Relaxed structures: CaZn4Si3

The amount of As in CaZn4Si3 was varied, by putting it in place of one Si atom (5-fold site) in cells of 32 and 16 atoms. In each cell the atoms and the lattice relaxed.

CaZn4Si3 (P4/mmm), relaxed in LDA (our DFT code):
{"group": "P4/mmm", "cell": {"a": 4.183, "c": 7.561}, "sites": [["Ca", "1a", 0, 0, 0], ["Si", "1b", 0, 0, 0.5], ["Si", "2h", 0.5, 0.5, 0.1528], ["Zn", "4i", 0, 0.5, 0.3202]]}

CaZn4Si3 (P4/mmm), relaxed in HSE06 (our DFT code):
{"group": "P4/mmm", "cell": {"a": 4.26, "c": 7.889}, "sites": [["Ca", "1a", 0, 0, 0], ["Si", "1b", 0, 0, 0.5], ["Si", "2h", 0.5, 0.5, 0.1486], ["Zn", "4i", 0, 0.5, 0.3183]]}

CaZn4Si3 (P4/mmm), relaxed in HSE12s (our DFT code):
{"group": "P4/mmm", "cell": {"a": 4.264, "c": 7.936}, "sites": [["Ca", "1a", 0, 0, 0], ["Si", "1b", 0, 0, 0.5], ["Si", "2h", 0.5, 0.5, 0.1477], ["Zn", "4i", 0, 0.5, 0.318]]}

As substituting for Si (5-fold site) in CaZn4Si3 (P4/mmm), 8.33% As, relaxed in r2SCAN (our DFT code):
{"group": "I4mm", "cell": {"a": 8.565, "c": 15.363}, "sites": [["As", "2a", 0, 0, 0.3247], ["Ca", "8c", 0.2487, 0.2487, 0.7491], ["Si", "2a", 0, 0, 0.1678], ["Si", "2a", 0, 0, 0.6745], ["Si", "2a", 0, 0, 0.8267], ["Si", "4b", 0, 0.5, 0.1731], ["Si", "4b", 0, 0.5, 0.3249], ["Si", "8c", 0.2491, 0.2491, 0.4996], ["Zn", "8d", 0, 0.2489, 0.5909], ["Zn", "8d", 0, 0.249, 0.9101], ["Zn", "8d", 0, 0.2529, 0.0888], ["Zn", "8d", 0, 0.261, 0.4141]]}

As substituting for Si (5-fold site) in CaZn4Si3 (P4/mmm), 8.33% As, relaxed in PBEsol (VASP):
{"group": "I4mm", "cell": {"a": 8.548, "c": 15.195}, "sites": [["As", "2a", 0, 0, 0.3256], ["Ca", "8c", 0.2484, 0.2484, 0.7492], ["Si", "2a", 0, 0, 0.1671], ["Si", "2a", 0, 0, 0.6741], ["Si", "2a", 0, 0, 0.8274], ["Si", "4b", 0, 0.5, 0.1726], ["Si", "4b", 0, 0.5, 0.3255], ["Si", "8c", 0.2492, 0.2492, 0.4997], ["Zn", "8d", 0, 0.2489, 0.5907], ["Zn", "8d", 0, 0.2492, 0.9103], ["Zn", "8d", 0, 0.2529, 0.0887], ["Zn", "8d", 0, 0.26, 0.4139]]}

As substituting for Si (5-fold site) in CaZn4Si3 (P4/mmm), 8.33% As, relaxed in LDA (our DFT code):
{"group": "I4mm", "cell": {"a": 8.457, "c": 14.956}, "sites": [["As", "2a", 0, 0, 0.3262], ["Ca", "8c", 0.2483, 0.2483, 0.7492], ["Si", "2a", 0, 0, 0.1669], ["Si", "2a", 0, 0, 0.6736], ["Si", "2a", 0, 0, 0.8279], ["Si", "4b", 0, 0.5, 0.1721], ["Si", "4b", 0, 0.5, 0.3259], ["Si", "8c", 0.2493, 0.2493, 0.4997], ["Zn", "8d", 0, 0.249, 0.5905], ["Zn", "8d", 0, 0.2495, 0.9105], ["Zn", "8d", 0, 0.2528, 0.0886], ["Zn", "8d", 0, 0.2597, 0.4138]]}

As substituting for Si (5-fold site) in CaZn4Si3 (P4/mmm), 8.33% As, relaxed in HSE06 (our DFT code):
{"group": "I4mm", "cell": {"a": 8.59, "c": 15.681}, "sites": [["As", "2a", 0, 0, 0.3211], ["Ca", "8c", 0.2484, 0.2484, 0.7493], ["Si", "2a", 0, 0, 0.1673], ["Si", "2a", 0, 0, 0.6759], ["Si", "2a", 0, 0, 0.8251], ["Si", "4b", 0, 0.5, 0.1755], ["Si", "4b", 0, 0.5, 0.3247], ["Si", "8c", 0.2484, 0.2484, 0.4995], ["Zn", "8d", 0, 0.2482, 0.9096], ["Zn", "8d", 0, 0.2494, 0.5919], ["Zn", "8d", 0, 0.2546, 0.0894], ["Zn", "8d", 0, 0.2586, 0.413]]}

As substituting for Si (5-fold site) in CaZn4Si3 (P4/mmm), 8.33% As, relaxed in HSE12s (our DFT code):
{"group": "I4mm", "cell": {"a": 8.594, "c": 15.79}, "sites": [["As", "2a", 0, 0, 0.321], ["Ca", "8c", 0.2484, 0.2484, 0.7492], ["Si", "2a", 0, 0, 0.1683], ["Si", "2a", 0, 0, 0.6761], ["Si", "2a", 0, 0, 0.8244], ["Si", "4b", 0, 0.5, 0.176], ["Si", "4b", 0, 0.5, 0.3243], ["Si", "8c", 0.2486, 0.2486, 0.4995], ["Zn", "8d", 0, 0.248, 0.9093], ["Zn", "8d", 0, 0.2496, 0.5919], ["Zn", "8d", 0, 0.2544, 0.0896], ["Zn", "8d", 0, 0.2585, 0.4129]]}

As substituting for Si (5-fold site) in CaZn4Si3 (P4/mmm), 16.7% As, relaxed in r2SCAN (our DFT code):
{"group": "I4mm", "cell": {"a": 6.107, "c": 15.262}, "sites": [["As", "2a", 0, 0, 0.077], ["Ca", "4b", 0, 0.5, 0.4973], ["Si", "2a", 0, 0, 0.4211], ["Si", "2a", 0, 0, 0.5736], ["Si", "2a", 0, 0, 0.9196], ["Si", "4b", 0, 0.5, 0.2493], ["Zn", "8c", 0.2389, 0.2389, 0.664], ["Zn", "8c", 0.249, 0.249, 0.3398]]}

As substituting for Si (5-fold site) in CaZn4Si3 (P4/mmm), 16.7% As, relaxed in PBEsol (VASP):
{"group": "I4mm", "cell": {"a": 6.091, "c": 15.11}, "sites": [["As", "2a", 0, 0, 0.0785], ["Ca", "4b", 0, 0.5, 0.4972], ["Si", "2a", 0, 0, 0.4203], ["Si", "2a", 0, 0, 0.5738], ["Si", "2a", 0, 0, 0.9196], ["Si", "4b", 0, 0.5, 0.2497], ["Zn", "8c", 0.2389, 0.2389, 0.6637], ["Zn", "8c", 0.2496, 0.2496, 0.3397]]}

As substituting for Si (5-fold site) in CaZn4Si3 (P4/mmm), 16.7% As, relaxed in LDA (our DFT code):
{"group": "I4mm", "cell": {"a": 6.027, "c": 14.861}, "sites": [["As", "2a", 0, 0, 0.0791], ["Ca", "4b", 0, 0.5, 0.4971], ["Si", "2a", 0, 0, 0.4198], ["Si", "2a", 0, 0, 0.5743], ["Si", "2a", 0, 0, 0.9194], ["Si", "4b", 0, 0.5, 0.2497], ["Zn", "8c", 0.2394, 0.2394, 0.6637], ["Zn", "8c", 0.2496, 0.2496, 0.3397]]}

As substituting for Si (5-fold site) in CaZn4Si3 (P4/mmm), 16.7% As, relaxed in HSE06 (our DFT code):
{"group": "I4mm", "cell": {"a": 6.142, "c": 15.492}, "sites": [["As", "2a", 0, 0, 0.076], ["Ca", "4b", 0, 0.5, 0.4971], ["Si", "2a", 0, 0, 0.4223], ["Si", "2a", 0, 0, 0.5731], ["Si", "2a", 0, 0, 0.921], ["Si", "4b", 0, 0.5, 0.2494], ["Zn", "8c", 0.2402, 0.2402, 0.6633], ["Zn", "8c", 0.2492, 0.2492, 0.3404]]}

As substituting for Si (5-fold site) in CaZn4Si3 (P4/mmm), 16.7% As, relaxed in HSE12s (our DFT code):
{"group": "I4mm", "cell": {"a": 6.148, "c": 15.575}, "sites": [["As", "2a", 0, 0, 0.0756], ["Ca", "4b", 0, 0.5, 0.497], ["Si", "2a", 0, 0, 0.4228], ["Si", "2a", 0, 0, 0.5728], ["Si", "2a", 0, 0, 0.9216], ["Si", "4b", 0, 0.5, 0.2494], ["Zn", "8c", 0.2403, 0.2403, 0.6631], ["Zn", "8c", 0.2493, 0.2493, 0.3405]]}
